Relaxed structures: V4N2PAs

Films of V4N2PAs with (11-20) faces were cut to different thicknesses. Each has the bulk's composition, and bare surfaces. The in-plane lattice was held at the bulk's, and all atoms relaxed.

The (11-20) surface of V4N2PAs (P-6m2), 4.5 Å film, relaxed in r2SCAN:
24
Lattice="11.0966 0 0 0 5.3051 0 0 0 16.0177" pbc="T T F"
P 5.548 1.17 6.149
As 0 2.327 6.174
N 2.852 4.399 6.607
N 8.244 4.399 6.607
V 3.914 2.855 6.731
V 7.183 2.855 6.731
V 1.862 0.671 6.792
V 9.235 0.671 6.792
V 4.082 0.124 8.009
V 7.015 0.124 8.009
N 2.89 1.816 8.009
N 8.207 1.816 8.009
V 1.655 3.45 8.009
V 9.441 3.45 8.009
P 5.548 3.672 8.009
As 0 5.207 8.009
V 1.862 0.671 9.226
V 9.235 0.671 9.226
V 3.914 2.855 9.286
V 7.183 2.855 9.286
N 2.852 4.399 9.411
N 8.244 4.399 9.411
As 0 2.327 9.844
P 5.548 1.17 9.869

The (11-20) surface of V4N2PAs (P-6m2), 4.5 Å film, relaxed in PBEsol:
24
Lattice="11.1726 0 0 0 5.2273 0 0 0 16.0177" pbc="T T F"
P 5.586 1.117 6.265
As 0 2.329 6.252
N 2.87 4.341 6.608
N 8.302 4.341 6.608
V 3.915 2.787 6.733
V 7.258 2.787 6.733
V 1.884 0.686 6.771
V 9.289 0.686 6.771
V 4.096 0.112 8.009
V 7.077 0.112 8.009
N 2.892 1.777 8.009
N 8.281 1.777 8.009
V 1.673 3.411 8.009
V 9.5 3.411 8.009
P 5.586 3.568 8.009
As 0 5.184 8.009
V 1.884 0.686 9.246
V 9.289 0.686 9.246
V 3.915 2.787 9.285
V 7.258 2.787 9.285
N 2.87 4.341 9.41
N 8.302 4.341 9.41
P 5.586 1.117 9.753
As 0 2.329 9.766

The (11-20) surface of V4N2PAs (P-6m2), 6.0 Å film, relaxed in r2SCAN:
32
Lattice="11.0966 0 0 0 5.3051 0 0 0 17.5266" pbc="T T F"
As 0 2.135 5.932
P 5.548 1.16 6.178
N 2.855 4.396 6.529
N 8.242 4.396 6.529
V 1.93 0.742 6.647
V 9.167 0.742 6.647
V 3.856 2.752 6.755
V 7.24 2.752 6.755
As 0 0.017 7.948
V 3.983 0.041 7.946
V 7.113 0.041 7.946
N 2.823 1.825 8.036
N 8.274 1.825 8.036
P 5.548 3.588 8.037
V 1.781 3.594 8.075
V 9.316 3.594 8.075
V 1.781 0.942 9.452
P 5.548 0.936 9.49
V 9.316 0.942 9.452
N 2.823 4.477 9.491
N 8.274 4.477 9.491
As 0 2.67 9.578
V 3.983 2.693 9.581
V 7.113 2.693 9.581
V 3.856 0.099 10.772
V 7.24 0.099 10.772
V 1.93 3.395 10.88
V 9.167 3.395 10.88
N 2.855 1.743 10.997
N 8.242 1.743 10.997
P 5.548 3.812 11.349
As 0 4.787 11.595

The (11-20) surface of V4N2PAs (P-6m2), 6.0 Å film, relaxed in PBEsol:
32
Lattice="11.1726 0 0 0 5.2273 0 0 0 17.5266" pbc="T T F"
As 0 2.271 6.165
P 5.586 1.119 6.291
N 2.867 4.339 6.574
N 8.306 4.339 6.574
V 1.913 0.743 6.699
V 9.259 0.743 6.699
V 3.886 2.713 6.771
V 7.286 2.713 6.771
V 4.006 0.04 7.977
V 7.166 0.04 7.977
N 2.847 1.772 8.039
N 8.326 1.772 8.039
P 5.586 3.521 8.028
As 0 5.224 7.959
V 1.771 3.492 8.062
V 9.402 3.492 8.062
V 1.771 0.879 9.464
P 5.586 0.907 9.499
V 9.402 0.879 9.464
V 4.006 2.654 9.549
V 7.166 2.654 9.549
N 2.847 4.386 9.488
N 8.326 4.386 9.488
As 0 2.611 9.568
V 3.886 0.1 10.755
V 7.286 0.1 10.755
V 1.913 3.356 10.828
V 9.259 3.356 10.828
N 2.867 1.725 10.952
N 8.306 1.725 10.952
P 5.586 3.732 11.235
As 0 4.885 11.362

The (11-20) surface of V4N2PAs (P-6m2), 7.5 Å film, relaxed in r2SCAN:
40
Lattice="11.0966 0 0 0 5.3051 0 0 0 19.0354" pbc="T T F"
As 0 2.214 5.95
P 5.548 1.186 6.11
N 2.864 4.402 6.517
N 8.232 4.402 6.517
V 1.901 0.732 6.662
V 9.196 0.732 6.662
V 3.874 2.775 6.735
V 7.223 2.775 6.735
As 0 5.293 7.908
V 3.899 0.01 8.047
V 7.197 0.01 8.047
N 2.819 1.786 8.001
N 8.278 1.786 8.001
V 1.813 3.572 8.029
P 5.548 3.597 8.005
V 9.284 3.572 8.029
V 1.767 0.92 9.518
P 5.548 0.908 9.518
V 9.33 0.92 9.518
V 3.923 2.639 9.518
V 7.174 2.639 9.518
As 0 2.68 9.518
N 2.805 4.433 9.518
N 8.291 4.433 9.518
V 3.899 0.01 10.988
V 7.197 0.01 10.988
N 2.819 1.786 11.034
N 8.278 1.786 11.034
V 1.813 3.572 11.006
P 5.548 3.597 11.031
V 9.284 3.572 11.006
As 0 5.293 11.127
V 3.874 2.775 12.3
V 7.223 2.775 12.3
V 1.901 0.732 12.373
V 9.196 0.732 12.373
N 2.864 4.402 12.519
N 8.232 4.402 12.519
P 5.548 1.186 12.926
As 0 2.214 13.086

The (11-20) surface of V4N2PAs (P-6m2), 7.5 Å film, relaxed in PBEsol:
40
Lattice="11.1726 0 0 0 5.2273 0 0 0 19.0354" pbc="T T F"
As 0 2.295 6.152
P 5.586 1.106 6.27
N 2.883 4.341 6.549
N 8.29 4.341 6.549
V 1.902 0.726 6.71
V 9.27 0.726 6.71
V 3.905 2.732 6.769
V 7.268 2.732 6.769
As 0 5.206 7.936
N 2.843 1.752 8.025
N 8.33 1.752 8.025
V 1.828 3.504 8.045
P 5.586 3.536 8.03
V 9.344 3.504 8.045
V 3.939 0.019 8.059
V 7.233 0.019 8.059
V 1.792 0.892 9.518
P 5.586 0.9 9.518
V 9.381 0.892 9.518
As 0 2.635 9.518
V 3.933 2.598 9.518
V 7.239 2.598 9.518
N 2.839 4.368 9.518
N 8.333 4.368 9.518
V 3.939 0.019 10.976
V 7.233 0.019 10.976
N 2.843 1.752 11.01
N 8.33 1.752 11.01
V 1.828 3.504 10.99
P 5.586 3.536 11.006
V 9.344 3.504 10.99
As 0 5.206 11.1
V 1.902 0.726 12.326
V 9.27 0.726 12.326
V 3.905 2.732 12.267
V 7.268 2.732 12.267
N 2.883 4.341 12.487
N 8.29 4.341 12.487
P 5.586 1.106 12.765
As 0 2.295 12.884
